Relaxed structures: BaRuO3

In BaRuO3, every Ba atom was replaced by Ca or Pb. Each began in the structure of BaRuO3, and the atoms and the lattice relaxed within its symmetry.

PbRuO3 (Pm-3m), held on the lattice of BaRuO3, spin-polarized, relaxed in PBE:
{"group": "Pm-3m", "cell": {"a": 4.044}, "sites": [["O", "3d", 0, 0, 0.5], ["Pb", "1b", 0.5, 0.5, 0.5], ["Ru", "1a", 0, 0, 0]]}
